Relaxed structures: PbSiGe2

A uniaxial stress strained PbSiGe2 along [100]. Positive strain is tensile. Indices refer to the conventional cell of the ordered crystal (Pmm2). On the tetragonal axes of the simpler crystal in which Si and Ge aren't told apart, [100] is of the type <100>. The atoms and the rest of the lattice relaxed, so that the only stress is the imposed one.

PbSiGe2 (Pmm2), relaxed in rev-vdW-DF2 (VASP):
{"group": "Pmm2", "cell": {"a": 4.193, "b": 4.256, "c": 6.099}, "sites": [["Ge", "1a", 0, 0, 0.527], ["Ge", "1b", 0, 0.5, 0.755], ["Pb", "1c", 0.5, 0, 0.2431], ["Si", "1d", 0.5, 0.5, 0.9749]]}

PbSiGe2 (Pmm2), +1.5% uniaxial strain along [100], relaxed in PBE (Quantum ESPRESSO):
{"group": "Pmm2", "cell": {"a": 4.245, "b": 4.265, "c": 6.055}, "sites": [["Ge", "1a", 0, 0, 0.4749], ["Ge", "1c", 0.5, 0, 0.2438], ["Pb", "1b", 0, 0.5, 0.7557], ["Si", "1d", 0.5, 0.5, 0.0256]]}

PbSiGe2 (Pmm2), +1.5% uniaxial strain along [100], relaxed in rev-vdW-DF2 (VASP):
{"group": "Pmm2", "cell": {"a": 4.247, "b": 4.259, "c": 6.058}, "sites": [["Ge", "1a", 0, 0, 0.4747], ["Ge", "1c", 0.5, 0, 0.2439], ["Pb", "1b", 0, 0.5, 0.755], ["Si", "1d", 0.5, 0.5, 0.0264]]}

PbSiGe2 (Pmm2), +1.5% uniaxial strain along [100], relaxed in LAK (VASP):
{"group": "Pmm2", "cell": {"a": 4.278, "b": 4.296, "c": 6.107}, "sites": [["Ge", "1a", 0, 0, 0.4747], ["Ge", "1c", 0.5, 0, 0.2437], ["Pb", "1b", 0, 0.5, 0.7551], ["Si", "1d", 0.5, 0.5, 0.0265]]}

PbSiGe2 (Pmm2), +3% uniaxial strain along [100], relaxed in PBE (Quantum ESPRESSO):
{"group": "Pmm2", "cell": {"a": 4.24, "b": 4.328, "c": 6.019}, "sites": [["Ge", "1a", 0, 0, 0.4762], ["Ge", "1c", 0.5, 0, 0.2428], ["Pb", "1b", 0, 0.5, 0.7542], ["Si", "1d", 0.5, 0.5, 0.0268]]}

PbSiGe2 (Pmm2), +3% uniaxial strain along [100], relaxed in rev-vdW-DF2 (VASP):
{"group": "Pmm2", "cell": {"a": 4.24, "b": 4.322, "c": 6.019}, "sites": [["Ge", "1a", 0, 0, 0.4762], ["Ge", "1c", 0.5, 0, 0.2428], ["Pb", "1b", 0, 0.5, 0.7533], ["Si", "1d", 0.5, 0.5, 0.0277]]}

PbSiGe2 (Pmm2), +3% uniaxial strain along [100], relaxed in LAK (VASP):
{"group": "Pmm2", "cell": {"a": 4.275, "b": 4.359, "c": 6.075}, "sites": [["Ge", "1a", 0, 0, 0.4759], ["Ge", "1c", 0.5, 0, 0.243], ["Pb", "1b", 0, 0.5, 0.7538], ["Si", "1d", 0.5, 0.5, 0.0273]]}

PbSiGe2 (Pmm2), +4.5% uniaxial strain along [100], relaxed in PBE (Quantum ESPRESSO):
{"group": "Pmm2", "cell": {"a": 4.236, "b": 4.391, "c": 5.981}, "sites": [["Ge", "1a", 0, 0, 0.4774], ["Ge", "1c", 0.5, 0, 0.2419], ["Pb", "1b", 0, 0.5, 0.7527], ["Si", "1d", 0.5, 0.5, 0.0279]]}

PbSiGe2 (Pmm2), +4.5% uniaxial strain along [100], relaxed in rev-vdW-DF2 (VASP):
{"group": "Pmm2", "cell": {"a": 4.234, "b": 4.385, "c": 5.979}, "sites": [["Ge", "1a", 0, 0, 0.4775], ["Ge", "1c", 0.5, 0, 0.2417], ["Pb", "1b", 0, 0.5, 0.7518], ["Si", "1d", 0.5, 0.5, 0.0291]]}

PbSiGe2 (Pmm2), +4.5% uniaxial strain along [100], relaxed in LAK (VASP):
{"group": "Pmm2", "cell": {"a": 4.273, "b": 4.423, "c": 6.043}, "sites": [["Ge", "1a", 0, 0, 0.4769], ["Ge", "1c", 0.5, 0, 0.2424], ["Pb", "1b", 0, 0.5, 0.7526], ["Si", "1d", 0.5, 0.5, 0.0281]]}

PbSiGe2 (Pmm2), +4.5% uniaxial strain along [100], other dimensions held, relaxed in PBE (Quantum ESPRESSO):
{"group": "Pmm2", "cell": {"a": 4.249, "b": 4.391, "c": 6.094}, "sites": [["Ge", "1a", 0, 0, 0.4773], ["Ge", "1c", 0.5, 0, 0.2423], ["Pb", "1b", 0, 0.5, 0.7531], ["Si", "1d", 0.5, 0.5, 0.0274]]}

PbSiGe2 (Pmm2), +4.5% uniaxial strain along [100], other dimensions held, relaxed in rev-vdW-DF2 (VASP):
{"group": "Pmm2", "cell": {"a": 4.256, "b": 4.385, "c": 6.097}, "sites": [["Ge", "1a", 0, 0, 0.4772], ["Ge", "1c", 0.5, 0, 0.2423], ["Pb", "1b", 0, 0.5, 0.7524], ["Si", "1d", 0.5, 0.5, 0.0282]]}

PbSiGe2 (Pmm2), +4.5% uniaxial strain along [100], other dimensions held, relaxed in LAK (VASP):
{"group": "Pmm2", "cell": {"a": 4.28, "b": 4.423, "c": 6.142}, "sites": [["Ge", "1a", 0, 0, 0.4767], ["Ge", "1c", 0.5, 0, 0.2425], ["Pb", "1b", 0, 0.5, 0.753], ["Si", "1d", 0.5, 0.5, 0.0278]]}
